Crystal record: LaTeSe2O (P4/nmm)

The starting structure is a calculated one from the Alexandria database (agm004989823).

Method
VASP relaxed the cell in r2SCAN, with PBE PAW potentials (O, Se, Te, La), a 520 eV cutoff, Gaussian smearing of 0.1 eV. A copy was also relaxed with PBEsol (VASP) and the machine-learned potential MACE-MPA-0.

Computing times, on virtual CPUs of a shared Intel Xeon server
Method | k-points | One run
r2SCAN (VASP) | 7×7×2 | 4.2 min on 2 CPUs
PBEsol (VASP) | 7×7×2 | 4.1 min on 1 CPU
r2SCAN+rVV10 (VASP) | 7×7×2 | 16 min on 1 CPU
MVS (VASP) | 7×7×2 | 5.2 min on 1 CPU
HSE06 (VASP) | 10×10×4 | 92 min on 16 CPUs
MACE-MPA-0 | n/a | under 1 s on 1 CPU
One run is the wall time to compute the 10-atom cell from scratch, at fixed geometry with those k-points, plus any analysis of its bands, orbitals and charges, which differs between methods. HSE06 (VASP) takes its exact exchange from every second k-point along each axis.

The density of states is a broadened average over interpolated bands, and can be 20% or more from the value at the Fermi level itself.

Structure
The crystal is tetragonal (P4/nmm). Its primitive cell in JSON:
{"lattice_angstrom": [[-4.1507, 0.0, 0.0], [0.0, -4.1507, 0.0], [0.0, 0.0, 13.8831]], "species": ["O", "O", "Se", "Se", "Se", "Se", "Te", "Te", "La", "La"], "fractional": [[0.0, 0.0, 0.0], [0.5, 0.5, 0.0], [0.5, 0.0, 0.3892], [0.0, 0.5, 0.6108], [0.5, 0.0, 0.805], [0.0, 0.5, 0.195], [0.5, 0.0, 0.6212], [0.0, 0.5, 0.3788], [0.5, 0.0, 0.0875], [0.0, 0.5, 0.9125]]}

Properties
Property | Method and value
Formation energy (eV/atom) | r2SCAN gives −1.753, PBEsol gives −1.630, MACE-MPA-0 gives −1.639
Volume per atom (Å³) | r2SCAN gives 23.92, PBEsol gives 23.11, MACE-MPA-0 gives 24.08
Bulk modulus (GPa) | MACE-MPA-0 gives 63
Density of states at E_F (states/eV per atom) | r2SCAN gives 0.15, PBEsol gives 0.16

It has no band gap in r2SCAN, and the states at the Fermi level are mainly Te p and Se p. It has none in HSE06 either.

Stability
At 0 K, MACE-MPA-0 finds no imaginary vibration in a supercell of 40 atoms.